SnGe2Te2Se (P1)

This crystal was derived from SnGe2Te3 (Cm; itself made from GeTe by substitution) by replacing 33.3% of the Te by Se in an ordered pattern.

How was it computed?
The geometry is from PBEsol (420 eV cutoff). Single-point runs followed with r2SCAN. Values from the machine-learned potential SevenNet-l3i5 follow a separate relaxation.

Computing times, on virtual CPUs of a shared Intel Xeon (Granite Rapids) server
Method | k-points | One run
PBEsol | 4×4×4 | 3.6 min on 2 CPUs
r2SCAN | 4×4×4 | 2.5 min on 2 CPUs
SevenNet-l3i5 | n/a | under 1 s on 1 CPU
One run is the wall time to compute the 12-atom cell from scratch, at fixed geometry with those k-points, plus any analysis of its bands, orbitals and charges, which differs between methods.

Spin-orbit coupling is left out of the properties listed below, though the crystal holds Te. In r2SCAN, the conduction edge lies off the points of symmetry and was only roughly located, which at times puts the electron mass 10% or more off.

What does the calculation predict?
Property | Method and value
Band gap (eV) | PBEsol gives 0.27, r2SCAN gives 0.40
Formation energy (eV/atom) | PBEsol gives −0.190, SevenNet-l3i5 gives −0.201
Volume per atom (Å³) | PBEsol gives 26.65, SevenNet-l3i5 gives 28.76
Bulk modulus (GPa) | SevenNet-l3i5 gives 30
Harmonic-mean electron mass (m_e) | r2SCAN gives 0.211
Harmonic-mean hole mass (m_e) | r2SCAN gives 0.07

What is known of its stability?
At 0 K, SevenNet-l3i5 finds no imaginary vibration at the zone centre. Its PBEsol energy of mixing from SnGe2Te3 and SnGe2Se3 in the Cm structure is +9 meV/atom.

Where are the atoms?
The crystal is triclinic (P1). Its primitive cell in extended XYZ format, in Å:
12
Lattice="7.2212 -0.0309 0.0297 3.5839 6.2891 -0.0016 2.4388 -0.0293 7.0358" pbc="T T T"
Ge 4.725 4.096 0.068
Ge 9.601 4.296 3.562
Ge 1.342 2.087 0.054
Ge 6.025 1.946 3.576
Sn 7.149 0.023 7.007
Sn 2.549 0.016 3.491
Te 7.167 3.975 1.563
Te 4.789 4.107 5.054
Te 8.392 2.165 5.077
Te 10.839 6.251 1.584
Se 3.539 2.239 1.479
Se 8.51 6.206 5.007